Relaxed structures: Ba3ZrTi2O9

In Ba3ZrTi2O9 at 15 GPa, every Zr atom was replaced by Sn, Hf or Pb. Each began in the structure of Ba3ZrTi2O9, and the atoms and the lattice relaxed at 15 GPa within its symmetry.

Ba3ZrTi2O9 (P4mm), at 15 GPa, relaxed in r2SCAN (VASP):
{"group": "P4mm", "cell": {"a": 3.984, "c": 11.862}, "sites": [["Ba", "1b", 0.5, 0.5, 0.1907], ["Ba", "1b", 0.5, 0.5, 0.5156], ["Ba", "1b", 0.5, 0.5, 0.8657], ["O", "1a", 0, 0, 0.1907], ["O", "1a", 0, 0, 0.5142], ["O", "1a", 0, 0, 0.8672], ["O", "2c", 0, 0.5, 0.0277], ["O", "2c", 0, 0.5, 0.3537], ["O", "2c", 0, 0.5, 0.6907], ["Ti", "1a", 0, 0, 0.0279], ["Ti", "1a", 0, 0, 0.3533], ["Zr", "1a", 0, 0, 0.6906]]}

Ba3ZrTi2O9 (P4mm), at 15 GPa, relaxed in AM05 (VASP):
{"group": "P4mm", "cell": {"a": 3.964, "c": 11.804}, "sites": [["Ba", "1b", 0.5, 0.5, 0.1906], ["Ba", "1b", 0.5, 0.5, 0.5154], ["Ba", "1b", 0.5, 0.5, 0.8658], ["O", "1a", 0, 0, 0.1907], ["O", "1a", 0, 0, 0.5145], ["O", "1a", 0, 0, 0.8669], ["O", "2c", 0, 0.5, 0.0277], ["O", "2c", 0, 0.5, 0.3537], ["O", "2c", 0, 0.5, 0.6908], ["Ti", "1a", 0, 0, 0.0278], ["Ti", "1a", 0, 0, 0.3534], ["Zr", "1a", 0, 0, 0.6906]]}

Ba3SnTi2O9 (P4/mmm), at 15 GPa, relaxed in r2SCAN (VASP):
{"group": "P4/mmm", "cell": {"a": 3.951, "c": 11.82}, "sites": [["Ba", "1c", 0.5, 0.5, 0], ["Ba", "2h", 0.5, 0.5, 0.3274], ["O", "1a", 0, 0, 0], ["O", "2e", 0, 0.5, 0.5], ["O", "2g", 0, 0, 0.3262], ["O", "4i", 0, 0.5, 0.1638], ["Sn", "1b", 0, 0, 0.5], ["Ti", "2g", 0, 0, 0.1639]]}

Ba3SnTi2O9 (P4/mmm), at 15 GPa, relaxed in PBEsol (Quantum ESPRESSO):
{"group": "P4/mmm", "cell": {"a": 3.932, "c": 11.756}, "sites": [["Ba", "1c", 0.5, 0.5, 0], ["Ba", "2h", 0.5, 0.5, 0.3269], ["O", "1a", 0, 0, 0], ["O", "2e", 0, 0.5, 0.5], ["O", "2g", 0, 0, 0.3254], ["O", "4i", 0, 0.5, 0.1634], ["Sn", "1b", 0, 0, 0.5], ["Ti", "2g", 0, 0, 0.1636]]}

Ba3HfTi2O9 (P4/mmm), at 15 GPa, relaxed in r2SCAN (VASP):
{"group": "P4/mmm", "cell": {"a": 3.971, "c": 11.829}, "sites": [["Ba", "1c", 0.5, 0.5, 0], ["Ba", "2h", 0.5, 0.5, 0.3262], ["Hf", "1b", 0, 0, 0.5], ["O", "1a", 0, 0, 0], ["O", "2e", 0, 0.5, 0.5], ["O", "2g", 0, 0, 0.3253], ["O", "4i", 0, 0.5, 0.1636], ["Ti", "2g", 0, 0, 0.1634]]}

Ba3HfTi2O9 (P4/mmm), at 15 GPa, relaxed in PBEsol (Quantum ESPRESSO):
{"group": "P4/mmm", "cell": {"a": 3.949, "c": 11.762}, "sites": [["Ba", "1c", 0.5, 0.5, 0], ["Ba", "2h", 0.5, 0.5, 0.3259], ["Hf", "1b", 0, 0, 0.5], ["O", "1a", 0, 0, 0], ["O", "2e", 0, 0.5, 0.5], ["O", "2g", 0, 0, 0.325], ["O", "4i", 0, 0.5, 0.1635], ["Ti", "2g", 0, 0, 0.1633]]}

Ba3PbTi2O9 (P4mm), at 15 GPa, relaxed in r2SCAN (VASP):
{"group": "P4mm", "cell": {"a": 3.999, "c": 11.944}, "sites": [["Ba", "1b", 0.5, 0.5, 0.1906], ["Ba", "1b", 0.5, 0.5, 0.5134], ["Ba", "1b", 0.5, 0.5, 0.8679], ["O", "1a", 0, 0, 0.1906], ["O", "1a", 0, 0, 0.51], ["O", "1a", 0, 0, 0.8714], ["O", "2c", 0, 0.5, 0.0293], ["O", "2c", 0, 0.5, 0.352], ["O", "2c", 0, 0.5, 0.6907], ["Pb", "1a", 0, 0, 0.6907], ["Ti", "1a", 0, 0, 0.0296], ["Ti", "1a", 0, 0, 0.3517]]}

Ba3PbTi2O9 (P4mm), at 15 GPa, relaxed in PBEsol (Quantum ESPRESSO):
{"group": "P4mm", "cell": {"a": 3.982, "c": 11.875}, "sites": [["Ba", "1b", 0.5, 0.5, 0.1907], ["Ba", "1b", 0.5, 0.5, 0.5129], ["Ba", "1b", 0.5, 0.5, 0.8684], ["O", "1a", 0, 0, 0.1907], ["O", "1a", 0, 0, 0.5094], ["O", "1a", 0, 0, 0.8719], ["O", "2c", 0, 0.5, 0.0296], ["O", "2c", 0, 0.5, 0.3517], ["O", "2c", 0, 0.5, 0.6906], ["Pb", "1a", 0, 0, 0.6907], ["Ti", "1a", 0, 0, 0.0299], ["Ti", "1a", 0, 0, 0.3515]]}

Ba3PbTi2O9 (P4mm), at 15 GPa, relaxed in AM05 (VASP):
{"group": "P4mm", "cell": {"a": 3.997, "c": 11.886}, "sites": [["Ba", "1b", 0.5, 0.5, 0.1906], ["Ba", "1b", 0.5, 0.5, 0.5124], ["Ba", "1b", 0.5, 0.5, 0.8689], ["O", "1a", 0, 0, 0.1907], ["O", "1a", 0, 0, 0.5092], ["O", "1a", 0, 0, 0.8721], ["O", "2c", 0, 0.5, 0.0298], ["O", "2c", 0, 0.5, 0.3516], ["O", "2c", 0, 0.5, 0.6909], ["Pb", "1a", 0, 0, 0.6905], ["Ti", "1a", 0, 0, 0.0299], ["Ti", "1a", 0, 0, 0.3512]]}
